Relaxed structures: LaVO4

In LaVO4, one La atom in 4 was replaced by Ti or Lu. All runs used one cell of 24 atoms, in which the atoms and the lattice relaxed.

LaVO4 (P21/c), relaxed in PBEsol:
{"group": "P2_1/c", "cell": {"a": 6.661, "b": 7.245, "c": 8.323, "beta": 125.54}, "sites": [["La", "4e", 0.1751, 0.1564, 0.2782], ["O", "4e", 0.1091, 0.6552, 0.6135], ["O", "4e", 0.1805, 0.0024, 0.755], ["O", "4e", 0.3438, 0.6054, 0.0171], ["O", "4e", 0.3888, 0.2214, 0.1179], ["V", "4e", 0.3137, 0.6653, 0.1989]]}

Ti substituting for La in LaVO4 (P21/c), 1 in 4, spin-polarized, relaxed in PBEsol:
24
Lattice="-6.5583 0.2122 -0.1754 -1.9452 0.2584 -6.6094 0.2323 -7.4644 0.2152" pbc="T T T"
O -6.38 -2.594 -6.635
O -1.734 -0.866 -5.712
V -7.418 -2.085 -5.379
O -6.695 -5.699 -5.344
La -4.167 -2.377 -5.232
O -3.441 -6.549 -5.033
O -2.063 -3.417 -4.888
V -5.046 -5.803 -4.61
Ti -1.73 -6.586 -4.394
O -6.273 -1.804 -4.146
O -4.66 -4.304 -3.908
O -5.346 -6.673 -3.207
O -1.86 -0.416 -3.157
O -1.99 -5.361 -2.801
O -4.051 -2.057 -2.676
La -6.241 -0.964 -1.887
V -2.99 -0.952 -1.948
O -6.584 -3.499 -1.714
La -4.468 -4.832 -1.514
V -1.131 -4.989 -1.336
O -3.81 -7.255 -1.073
O -6.636 -6.025 -1.039
O -1.931 -1.651 -0.81
O -2.377 -4.633 -0.178

Ti substituting for La in LaVO4 (P21/c), 1 in 4, spin-polarized, relaxed in r2SCAN:
24
Lattice="-6.6173 0.22 -0.1787 -1.9645 0.2702 -6.6628 0.2416 -7.5086 0.2264" pbc="T T T"
O -6.461 -2.616 -6.662
O -1.73 -0.87 -5.755
V -7.477 -2.083 -5.411
O -6.797 -5.74 -5.344
La -4.201 -2.392 -5.256
O -3.414 -6.565 -5.051
O -2.064 -3.405 -4.884
V -5.089 -5.85 -4.669
Ti -1.735 -6.636 -4.4
O -6.33 -1.797 -4.184
O -4.689 -4.32 -3.978
O -5.359 -6.706 -3.214
O -1.905 -0.44 -3.179
O -1.999 -5.403 -2.824
O -4.085 -2.087 -2.642
V -3.026 -0.962 -1.947
La -6.308 -0.927 -1.915
O -6.667 -3.497 -1.748
La -4.499 -4.827 -1.593
V -1.136 -5.004 -1.362
O -3.81 -7.296 -1.065
O -6.71 -6.023 -1.052
O -1.967 -1.637 -0.804
O -2.381 -4.646 -0.215

Ti substituting for La in LaVO4 (P21/c), 1 in 4, spin-polarized, relaxed in HSE06:
24
Lattice="-6.6136 0.2188 -0.196 -1.9801 0.296 -6.6586 0.2367 -7.6098 0.2535" pbc="T T T"
O -6.514 -2.695 -6.629
O -1.705 -0.853 -5.78
V -7.5 -2.068 -5.417
O -6.805 -5.861 -5.275
La -4.266 -2.502 -5.261
O -3.373 -6.606 -5.029
O -2.092 -3.342 -4.816
V -5.075 -5.958 -4.643
Ti -1.735 -6.736 -4.346
O -6.342 -1.77 -4.211
O -4.726 -4.394 -3.963
O -5.292 -6.786 -3.154
O -1.92 -0.426 -3.166
O -1.989 -5.48 -2.83
O -4.112 -2.064 -2.635
V -3.044 -0.968 -1.941
La -6.319 -0.899 -1.947
O -6.694 -3.554 -1.771
La -4.514 -4.907 -1.613
V -1.134 -5.058 -1.376
O -6.713 -6.061 -1.073
O -3.799 -7.406 -1.029
O -2.002 -1.65 -0.804
O -2.382 -4.707 -0.25

Lu substituting for La in LaVO4 (P21/c), 1 in 4, relaxed in PBEsol:
24
Lattice="-6.6328 0.1056 0.0006 -1.7866 0.0441 -6.6589 0.1142 -7.1484 0.0162" pbc="T T T"
O -6.217 -2.666 -6.581
O -6.389 -5.56 -5.85
O -1.613 -1.104 -5.808
V -7.278 -2.337 -5.309
La -3.959 -2.323 -5.187
O -3.869 -6.906 -4.967
O -1.76 -3.724 -5.006
Lu -1.709 -6.116 -4.782
V -5.193 -5.826 -4.65
O -4.491 -4.407 -4.069
O -6.172 -1.908 -4.093
O -6.205 -6.303 -3.371
O -1.949 -0.659 -3.251
O -2.098 -5.207 -2.666
O -3.982 -2.349 -2.584
V -3.036 -1.058 -2.011
La -6.386 -1.032 -1.797
O -6.58 -3.478 -1.692
O -4.099 -7.033 -1.563
La -4.385 -4.611 -1.515
V -1.115 -4.792 -1.329
O -1.957 -1.514 -0.778
O -0.198 -6.063 -0.622
O -2.273 -4.262 -0.21

Lu substituting for La in LaVO4 (P21/c), 1 in 4, relaxed in r2SCAN:
24
Lattice="-6.6894 0.1085 0.0048 -1.7977 0.0425 -6.6954 0.1176 -7.1869 0.0136" pbc="T T T"
O -6.283 -2.677 -6.611
O -6.434 -5.604 -5.869
O -1.618 -1.119 -5.835
V -7.339 -2.352 -5.335
La -3.993 -2.335 -5.218
O -3.903 -6.932 -4.991
O -1.76 -3.747 -5.041
Lu -1.72 -6.15 -4.813
V -5.232 -5.859 -4.671
O -4.532 -4.436 -4.099
O -6.237 -1.925 -4.116
O -6.233 -6.334 -3.385
O -1.975 -0.658 -3.266
O -2.093 -5.234 -2.681
O -3.999 -2.356 -2.599
V -3.058 -1.062 -2.025
La -6.44 -1.036 -1.8
O -6.645 -3.5 -1.693
O -4.116 -7.076 -1.577
La -4.419 -4.636 -1.521
V -1.123 -4.817 -1.337
O -1.983 -1.514 -0.789
O -0.208 -6.085 -0.621
O -2.285 -4.285 -0.222

Lu substituting for La in LaVO4 (P21/c), 1 in 4, relaxed in HSE06:
24
Lattice="-6.6751 0.0979 0.0037 -1.795 0.032 -6.7193 0.1059 -7.1876 0.0054" pbc="T T T"
O -6.263 -2.714 -6.607
O -6.391 -5.619 -5.912
O -1.617 -1.145 -5.854
V -7.331 -2.38 -5.358
La -4.006 -2.365 -5.244
O -1.759 -3.751 -5.062
O -3.908 -6.947 -5.004
Lu -1.695 -6.172 -4.816
V -5.227 -5.882 -4.699
O -4.547 -4.47 -4.106
O -6.251 -1.961 -4.135
O -6.274 -6.382 -3.473
O -1.986 -0.662 -3.251
O -2.073 -5.215 -2.671
O -3.988 -2.362 -2.607
V -3.077 -1.063 -2.034
La -6.467 -1.032 -1.829
O -6.62 -3.501 -1.686
O -4.15 -7.082 -1.633
La -4.387 -4.629 -1.515
V -1.104 -4.802 -1.342
O -2.019 -1.49 -0.789
O -0.195 -6.075 -0.664
O -2.256 -4.278 -0.23
